Relaxed structures: Ga7AlP8

In Ga7AlP8, one Ga atom in 21 (site 1 of 7) was replaced by Si or Zn. All runs used one cell of 48 atoms, in which the atoms and the lattice relaxed.

Ga7AlP8 (R3m), relaxed in HSE06:
{"group": "R3m", "cell": {"a": 3.866, "c": 75.729}, "sites": [["Al", "3a", 0, 0, 0.5], ["Ga", "3a", 0, 0, 0], ["Ga", "3a", 0, 0, 0.1249], ["Ga", "3a", 0, 0, 0.25], ["Ga", "3a", 0, 0, 0.375], ["Ga", "3a", 0, 0, 0.625], ["Ga", "3a", 0, 0, 0.75], ["Ga", "3a", 0, 0, 0.875], ["P", "3a", 0, 0, 0.0937], ["P", "3a", 0, 0, 0.2188], ["P", "3a", 0, 0, 0.3437], ["P", "3a", 0, 0, 0.4687], ["P", "3a", 0, 0, 0.5938], ["P", "3a", 0, 0, 0.7187], ["P", "3a", 0, 0, 0.8437], ["P", "3a", 0, 0, 0.9688]]}
